Relaxed structures: CaTiO3

In CaTiO3, every Ti atom was replaced by Sn or Hf. Each began in the structure of CaTiO3, and the atoms and the lattice relaxed within its symmetry.

CaHfO3 (Pm-3m), held on the lattice of CaTiO3, relaxed in r2SCAN:
{"group": "Pm-3m", "cell": {"a": 3.852}, "sites": [["Ca", "1a", 0, 0, 0], ["Hf", "1b", 0.5, 0.5, 0.5], ["O", "3c", 0, 0.5, 0.5]]}
